Relaxed structures: WTiMo2Se8

In WTiMo2Se8, one Se atom in 16 (site 4 of 8) was replaced by N, S or Sb. All runs used one cell of 24 atoms, in which the atoms and the lattice relaxed.

WTiMo2Se8 (Cm), relaxed in r2SCAN+D3(BJ):
{"group": "Cm", "cell": {"a": 26.386, "b": 3.331, "c": 5.805, "beta": 102.7}, "sites": [["Mo", "2a", 0.125, 0.5, 0.9572], ["Mo", "2a", 0.375, 0, 0.0349], ["Se", "2a", 0.0611, 0, 0.7271], ["Se", "2a", 0.0612, 0.5, 0.2279], ["Se", "2a", 0.1887, 0.5, 0.3553], ["Se", "2a", 0.189, 0, 0.8549], ["Se", "2a", 0.3101, 0, 0.642], ["Se", "2a", 0.3123, 0.5, 0.1435], ["Se", "2a", 0.4377, 0.5, 0.2689], ["Se", "2a", 0.4399, 0, 0.7717], ["Ti", "2a", 0.375, 0.5, 0.5571], ["W", "2a", 0.125, 0, 0.4596]]}

WTiMo2Se8 (Cm), relaxed in rVV10:
{"group": "Cm", "cell": {"a": 26.634, "b": 3.384, "c": 5.899, "beta": 102.78}, "sites": [["Mo", "2a", 0.125, 0.5, 0.9576], ["Mo", "2a", 0.375, 0, 0.0363], ["Se", "2a", 0.0605, 0, 0.727], ["Se", "2a", 0.0605, 0.5, 0.2275], ["Se", "2a", 0.1894, 0.5, 0.3562], ["Se", "2a", 0.1896, 0, 0.8559], ["Se", "2a", 0.3097, 0, 0.6412], ["Se", "2a", 0.3115, 0.5, 0.1429], ["Se", "2a", 0.4385, 0.5, 0.2697], ["Se", "2a", 0.4402, 0, 0.7714], ["Ti", "2a", 0.375, 0.5, 0.5541], ["W", "2a", 0.125, 0, 0.4601]]}

WTiMo2Se8 (Cm), relaxed in r2SCAN+D3(BJ)-ATM:
{"group": "Cm", "cell": {"a": 26.636, "b": 3.336, "c": 5.815, "beta": 102.59}, "sites": [["Mo", "2a", 0.125, 0.5, 0.9651], ["Mo", "2a", 0.375, 0, 0.0426], ["Se", "2a", 0.0607, 0.5, 0.229], ["Se", "2a", 0.0629, 0, 0.732], ["Se", "2a", 0.1872, 0, 0.8561], ["Se", "2a", 0.1893, 0.5, 0.3574], ["Se", "2a", 0.3117, 0.5, 0.1457], ["Se", "2a", 0.3119, 0, 0.6452], ["Se", "2a", 0.4381, 0, 0.7712], ["Se", "2a", 0.4382, 0.5, 0.2721], ["Ti", "2a", 0.125, 0, 0.4431], ["W", "2a", 0.375, 0.5, 0.5403]]}

WTiMo2Se8 (started in Cm), relaxed in HSE06+D3(BJ):
24
Lattice="-0.0004 -6.5276 -0.0002 1.173 3.2637 -5.5657 11.5046 -1.6309 5.3728" pbc="T T T"
Mo 4 -1.632 -3.986
Mo 4 1.632 -3.986
Se 2.197 -3.264 -3.403
Se 2.197 0 -3.403
Se 5.417 -3.264 -2.724
Se 5.417 0 -2.724
W 3.415 -3.264 -1.214
W 3.416 0 -1.214
Se 1.606 -4.895 -0.616
Se 1.607 -1.632 -0.616
Se 7.814 -3.263 -0.248
Se 7.815 0.001 -0.248
Se 4.825 -4.896 0.064
Se 4.825 -1.632 0.064
Se 11.097 -3.263 0.446
Se 11.097 0.001 0.446
Ti 9.284 -4.895 0.91
Ti 9.284 -1.631 0.91
Se 7.301 -4.895 2.55
Se 7.301 -1.631 2.55
Se 10.439 -4.895 3.211
Se 10.439 -1.631 3.211
Mo 8.666 -6.527 3.849
Mo 8.666 -3.263 3.85

N substituting for Se (site 4 of 8) in WTiMo2Se8 (Cm), 1 in 16, relaxed in r2SCAN+D3(BJ):
24
Lattice="0.0136 -6.6092 0.0247 1.1893 3.3233 -5.6449 12.0908 -1.6975 5.5181" pbc="T T T"
Mo 4.185 -1.654 -4.013
Mo 4.185 1.654 -4.026
Se 2.372 -3.315 -3.416
Se 2.369 -0.001 -3.43
Se 5.617 -3.3 -2.726
Se 5.604 0.001 -2.745
W 3.597 -3.313 -1.206
W 3.593 -0.008 -1.218
Se 1.785 -4.971 -0.595
Se 1.777 -1.665 -0.605
Se 8.136 0.032 -0.227
Se 8.354 -3.326 -0.144
Se 5.012 -4.959 0.095
Se 5.008 -1.658 0.078
N 10.777 -0.085 0.27
Se 11.593 -3.329 0.531
Ti 9.802 -5.032 1.027
Ti 9.787 -1.577 1.046
Se 7.75 -1.694 2.63
Se 7.854 -4.97 2.727
Se 10.939 -5.002 3.348
Se 11.026 -1.669 3.286
Mo 9.174 -6.732 3.981
Mo 9.227 -3.231 4.109

N substituting for Se (site 4 of 8) in WTiMo2Se8 (Cm), 1 in 16, relaxed in rVV10:
24
Lattice="0.0011 -6.7127 0.0031 1.2118 3.3588 -5.7301 12.1589 -1.6827 5.587" pbc="T T T"
Mo 4.218 -1.678 -4.095
Mo 4.224 1.68 -4.097
Se 2.369 -3.361 -3.494
Se 2.369 0.006 -3.497
Se 5.676 -3.354 -2.792
Se 5.67 0 -2.801
W 3.619 -3.356 -1.246
W 3.621 -0.001 -1.249
Se 1.771 -5.036 -0.629
Se 1.767 -1.678 -0.628
Se 8.369 -3.36 -0.161
Se 8.161 0.003 -0.249
Se 5.059 -5.033 0.07
Se 5.061 -1.679 0.066
N 10.811 -0.01 0.283
Se 11.701 -3.359 0.524
Ti 9.866 -5.087 1.017
Ti 9.862 -1.625 1.019
Se 7.845 -5.031 2.702
Se 7.832 -1.687 2.689
Se 11.046 -5.057 3.35
Se 11.057 -1.662 3.341
Mo 9.206 -6.727 4.042
Mo 9.282 -3.346 4.156

N substituting for Se (site 4 of 8) in WTiMo2Se8 (Cm), 1 in 16, relaxed in r2SCAN+D3(BJ)-ATM:
24
Lattice="0.014 -6.619 0.0252 1.1899 3.3285 -5.6536 12.2279 -1.7008 5.5539" pbc="T T T"
Mo 4.221 -1.656 -4.011
Mo 4.221 1.657 -4.024
Se 2.409 -3.319 -3.412
Se 2.405 -0.001 -3.426
Se 5.652 -3.304 -2.723
Se 5.64 0.002 -2.741
W 3.633 -3.318 -1.199
W 3.629 -0.007 -1.211
Se 1.821 -4.978 -0.587
Se 1.814 -1.667 -0.597
Se 8.234 0.032 -0.208
Se 8.457 -3.331 -0.126
Se 5.048 -4.966 0.102
Se 5.044 -1.66 0.085
N 10.876 -0.087 0.286
Se 11.696 -3.335 0.551
Ti 9.903 -5.041 1.048
Ti 9.889 -1.579 1.068
Se 7.852 -1.697 2.654
Se 7.957 -4.979 2.753
Se 11.131 -1.673 3.31
Se 11.043 -5.01 3.373
Mo 9.279 -6.744 4.006
Mo 9.329 -3.235 4.135

N substituting for Se (site 4 of 8) in WTiMo2Se8 (Cm), 1 in 16, relaxed in HSE06+D3(BJ):
24
Lattice="0.0129 -6.4884 0.0272 1.1693 3.2652 -5.5355 11.6124 -1.6689 5.3526" pbc="T T T"
Mo 4.042 -1.626 -3.952
Mo 4.049 1.623 -3.967
Se 2.235 -3.261 -3.38
Se 2.235 0.003 -3.396
Se 5.484 -3.239 -2.686
Se 5.469 -0.002 -2.709
W 3.467 -3.254 -1.199
W 3.464 -0.01 -1.212
Se 1.656 -4.881 -0.604
Se 1.647 -1.637 -0.613
Se 7.792 0.038 -0.264
Se 7.977 -3.263 -0.186
Se 4.885 -4.87 0.091
Se 4.885 -1.63 0.069
N 10.419 -0.089 0.234
Se 11.21 -3.266 0.487
Ti 9.422 -4.933 0.972
Ti 9.417 -1.547 0.993
Se 7.382 -1.667 2.535
Se 7.491 -4.875 2.636
Se 10.663 -1.631 3.187
Se 10.565 -4.913 3.25
Mo 8.812 -6.611 3.861
Mo 8.87 -3.164 3.985

S substituting for Se (site 4 of 8) in WTiMo2Se8 (Cm), 1 in 16, relaxed in r2SCAN+D3(BJ):
24
Lattice="-0.0002 -6.6454 0 1.2025 3.3227 -5.6669 11.9526 -1.661 5.5034" pbc="T T T"
Mo 4.129 -1.661 -4.05
Mo 4.133 1.662 -4.049
Se 2.32 -3.325 -3.45
Se 2.32 0.003 -3.45
Se 5.544 -3.322 -2.765
Se 5.543 -0.001 -2.766
W 3.532 -3.322 -1.23
W 3.533 0 -1.23
Se 1.724 -4.984 -0.619
Se 1.72 -1.661 -0.617
Se 8.201 -3.323 -0.221
Se 8.168 0 -0.23
Se 4.936 -4.983 0.064
Se 4.938 -1.662 0.063
S 11.307 0 0.437
Se 11.476 -3.323 0.477
Ti 9.667 -4.997 0.964
Ti 9.667 -1.648 0.963
Se 7.66 -4.983 2.627
Se 7.66 -1.662 2.627
Se 10.814 -4.983 3.3
Se 10.814 -1.662 3.3
Mo 9.025 -6.645 3.939
Mo 9.029 -3.323 3.954

S substituting for Se (site 4 of 8) in WTiMo2Se8 (Cm), 1 in 16, relaxed in rVV10:
24
Lattice="-0.0003 -6.7509 0 1.2213 3.3755 -5.7565 12.0642 -1.6872 5.5749" pbc="T T T"
Mo 4.175 -1.687 -4.118
Mo 4.179 1.689 -4.118
Se 2.331 -3.378 -3.513
Se 2.331 0.004 -3.512
Se 5.62 -3.374 -2.813
Se 5.619 0 -2.815
W 3.568 -3.374 -1.256
W 3.57 0 -1.256
Se 1.725 -5.063 -0.635
Se 1.722 -1.687 -0.632
Se 8.274 -3.376 -0.233
Se 8.236 0 -0.242
Se 5.001 -5.062 0.061
Se 5.003 -1.688 0.061
S 11.416 0 0.434
Se 11.598 -3.375 0.476
Ti 9.763 -5.078 0.978
Ti 9.763 -1.673 0.978
Se 7.718 -5.062 2.653
Se 7.717 -1.689 2.653
Se 10.935 -5.062 3.342
Se 10.935 -1.689 3.342
Mo 9.111 -6.751 3.984
Mo 9.114 -3.375 4.002

S substituting for Se (site 4 of 8) in WTiMo2Se8 (Cm), 1 in 16, relaxed in r2SCAN+D3(BJ)-ATM:
24
Lattice="-0.0002 -6.6561 0 1.2041 3.3281 -5.6764 12.0736 -1.6636 5.5353" pbc="T T T"
Mo 4.161 -1.664 -4.051
Mo 4.164 1.664 -4.051
Se 2.351 -3.33 -3.449
Se 2.351 0.003 -3.449
Se 5.575 -3.327 -2.765
Se 5.574 0 -2.766
W 3.562 -3.327 -1.227
W 3.563 0 -1.226
Se 1.754 -4.992 -0.614
Se 1.751 -1.663 -0.612
Se 8.293 -3.328 -0.205
Se 8.259 0 -0.213
Se 4.966 -4.991 0.069
Se 4.968 -1.664 0.068
Se 11.57 -3.328 0.494
S 11.397 0 0.453
Ti 9.759 -5.005 0.982
Ti 9.759 -1.651 0.982
Se 7.751 -4.991 2.65
Se 7.751 -1.665 2.65
Se 10.906 -4.991 3.323
Se 10.906 -1.665 3.323
Mo 9.116 -6.656 3.963
Mo 9.12 -3.328 3.978

S substituting for Se (site 4 of 8) in WTiMo2Se8 (Cm), 1 in 16, relaxed in HSE06+D3(BJ):
24
Lattice="-0.0001 -6.5128 -0.0001 1.1797 3.2564 -5.5547 11.4742 -1.628 5.3412" pbc="T T T"
Mo 3.99 -1.628 -3.984
Mo 3.995 1.628 -3.984
Se 2.186 -3.261 -3.408
Se 2.186 0.005 -3.407
Se 5.411 -3.255 -2.721
Se 5.41 -0.001 -2.723
W 3.404 -3.255 -1.219
W 3.405 -0.001 -1.219
Se 1.596 -4.885 -0.625
Se 1.591 -1.628 -0.621
Se 7.818 -3.256 -0.26
Se 7.793 0 -0.268
Se 4.813 -4.883 0.061
Se 4.816 -1.63 0.06
Se 11.1 -3.256 0.437
S 10.939 0 0.401
Ti 9.294 -4.897 0.893
Ti 9.293 -1.616 0.893
Se 7.302 -4.883 2.53
Se 7.301 -1.629 2.53
Se 10.438 -4.885 3.198
Se 10.438 -1.628 3.197
Mo 8.657 -6.513 3.831
Mo 8.668 -3.256 3.845

Sb substituting for Se (site 4 of 8) in WTiMo2Se8 (Cm), 1 in 16, relaxed in r2SCAN+D3(BJ):
24
Lattice="-0.0002 -6.5946 -0.0002 1.2095 3.2972 -5.6538 12.3239 -1.6482 5.5558" pbc="T T T"
Mo 4.29 -1.648 -4.008
Mo 4.28 1.648 -4.006
Se 2.467 -3.29 -3.407
Se 2.467 -0.007 -3.406
Se 5.703 -3.3 -2.72
Se 5.704 0.002 -2.718
W 3.688 -3.301 -1.19
W 3.687 0.003 -1.19
Se 1.859 -4.946 -0.587
Se 1.87 -1.649 -0.592
Se 8.354 -3.297 -0.192
Se 8.367 0 -0.189
Se 5.099 -4.946 0.106
Se 5.093 -1.649 0.108
Se 11.707 -3.297 0.497
Sb 12.113 0.002 0.514
Ti 9.762 -4.933 0.998
Ti 9.763 -1.661 0.999
Se 7.829 -4.939 2.647
Se 7.83 -1.655 2.647
Se 11.02 -4.972 3.292
Se 11.021 -1.623 3.292
Mo 9.229 -6.595 3.946
Mo 9.196 -3.297 3.982

Sb substituting for Se (site 4 of 8) in WTiMo2Se8 (Cm), 1 in 16, relaxed in rVV10:
24
Lattice="-0.0004 -6.704 -0.0004 1.2282 3.3518 -5.7378 12.4583 -1.6751 5.6265" pbc="T T T"
Mo 4.344 -1.676 -4.069
Mo 4.334 1.675 -4.067
Se 2.487 -3.344 -3.461
Se 2.487 -0.008 -3.461
Se 5.786 -3.355 -2.762
Se 5.787 0.002 -2.759
W 3.733 -3.356 -1.21
W 3.733 0.004 -1.209
Se 1.867 -5.028 -0.6
Se 1.88 -1.676 -0.605
Se 8.437 -3.351 -0.206
Se 8.443 0 -0.2
Se 5.173 -5.028 0.108
Se 5.167 -1.676 0.11
Se 11.842 -3.352 0.496
Sb 12.273 0.005 0.515
Ti 9.863 -5.016 1.007
Ti 9.865 -1.687 1.007
Se 7.898 -5.018 2.674
Se 7.9 -1.685 2.674
Se 11.156 -5.054 3.327
Se 11.157 -1.649 3.327
Mo 9.33 -6.704 3.989
Mo 9.292 -3.351 4.036

Sb substituting for Se (site 4 of 8) in WTiMo2Se8 (Cm), 1 in 16, relaxed in r2SCAN+D3(BJ)-ATM:
24
Lattice="-0.0001 -6.6061 0 1.212 3.3031 -5.664 12.4568 -1.6514 5.5886" pbc="T T T"
Mo 4.329 -1.651 -4.009
Mo 4.32 1.651 -4.008
Se 2.507 -3.297 -3.407
Se 2.507 -0.007 -3.406
Se 5.741 -3.305 -2.72
Se 5.742 0.002 -2.718
W 3.726 -3.306 -1.187
W 3.725 0.003 -1.187
Se 1.899 -4.954 -0.582
Se 1.908 -1.652 -0.586
Se 8.452 -3.303 -0.174
Se 8.465 0 -0.171
Se 5.135 -4.955 0.111
Se 5.131 -1.652 0.112
Se 11.804 -3.303 0.514
Sb 12.217 0.001 0.528
Ti 9.86 -4.942 1.017
Ti 9.86 -1.664 1.018
Se 7.925 -4.947 2.671
Se 7.926 -1.659 2.671
Se 11.115 -4.981 3.315
Se 11.115 -1.625 3.315
Mo 9.324 -6.606 3.97
Mo 9.292 -3.303 4.008

Sb substituting for Se (site 4 of 8) in WTiMo2Se8 (Cm), 1 in 16, relaxed in HSE06+D3(BJ):
24
Lattice="-0.0003 -6.4499 -0.0001 1.1818 3.2249 -5.535 11.825 -1.6121 5.3926" pbc="T T T"
Mo 4.13 -1.612 -3.941
Mo 4.117 1.612 -3.937
Se 2.311 -3.214 -3.358
Se 2.31 -0.011 -3.358
Se 5.551 -3.228 -2.674
Se 5.551 0.003 -2.673
W 3.541 -3.23 -1.177
W 3.541 0.005 -1.177
Se 1.705 -4.837 -0.594
Se 1.72 -1.613 -0.6
Se 7.965 -3.224 -0.228
Se 7.981 0 -0.233
Se 4.962 -4.837 0.103
Se 4.954 -1.612 0.106
Se 11.328 -3.226 0.464
Sb 11.707 0.003 0.5
Ti 9.382 -4.821 0.94
Ti 9.384 -1.627 0.941
Se 7.462 -4.833 2.552
Se 7.464 -1.617 2.551
Se 10.652 -4.862 3.196
Se 10.654 -1.588 3.196
Mo 8.866 -6.451 3.834
Mo 8.84 -3.225 3.857
